Relaxed structures: SnGe

One point defect at a time was put into SnGe: Sn vacancy; Sn-on-Ge antisite; F interstitial. The perfect cell has 32 atoms. Its lattice was held, and the atoms relaxed.

A neutral Sn vacancy in SnGe (F-43m), 32-atom cell, relaxed in PBE (Quantum ESPRESSO):
{"group": "I-43m", "cell": {"a": 12.421}, "sites": [["Ge", "8c", 0.1012, 0.1012, 0.8988], ["Ge", "24g", 0.1268, 0.3731, 0.6269], ["Sn", "6b", 0, 0, 0.5], ["Sn", "24g", 0.004, 0.2435, 0.7565]]}

A neutral Sn-on-Ge antisite in SnGe (F-43m), 32-atom cell, relaxed in PBE (Quantum ESPRESSO):
{"group": "I-43m", "cell": {"a": 12.421}, "sites": [["Ge", "6b", 0, 0, 0.5], ["Ge", "24g", 0.0001, 0.2518, 0.2518], ["Sn", "2a", 0, 0, 0], ["Sn", "8c", 0.1309, 0.1309, 0.1309], ["Sn", "24g", 0.124, 0.124, 0.6249]]}

A neutral F interstitial in SnGe (F-43m), 32-atom cell, relaxed in PBE (Quantum ESPRESSO):
{"group": "I-43m", "cell": {"a": 12.421}, "sites": [["F", "2a", 0, 0, 0], ["Ge", "8c", 0.1238, 0.1238, 0.1238], ["Ge", "24g", 0.1249, 0.1249, 0.6253], ["Sn", "8c", 0.2492, 0.2492, 0.2492], ["Sn", "12d", 0, 0.25, 0.5], ["Sn", "12e", 0, 0, 0.25]]}
